Relaxed structures: HfPd5

Hydrostatic pressure was applied to HfPd5. The atoms and the lattice relaxed at each pressure.

HfPd5 (F-43m), at 2.5 GPa, relaxed in PBE (VASP):
{"group": "F-43m", "cell": {"a": 7.303}, "sites": [["Hf", "4a", 0, 0, 0], ["Pd", "4c", 0.25, 0.25, 0.25], ["Pd", "16e", 0.1248, 0.1248, 0.6248]]}

HfPd5 (F-43m), at 5 GPa, relaxed in PBE (VASP):
{"group": "F-43m", "cell": {"a": 7.271}, "sites": [["Hf", "4a", 0, 0, 0], ["Pd", "4c", 0.25, 0.25, 0.25], ["Pd", "16e", 0.1247, 0.1247, 0.6247]]}

HfPd5 (F-43m), at 10 GPa, relaxed in PBE (VASP):
{"group": "F-43m", "cell": {"a": 7.212}, "sites": [["Hf", "4a", 0, 0, 0], ["Pd", "4c", 0.25, 0.25, 0.25], ["Pd", "16e", 0.1247, 0.1247, 0.6247]]}
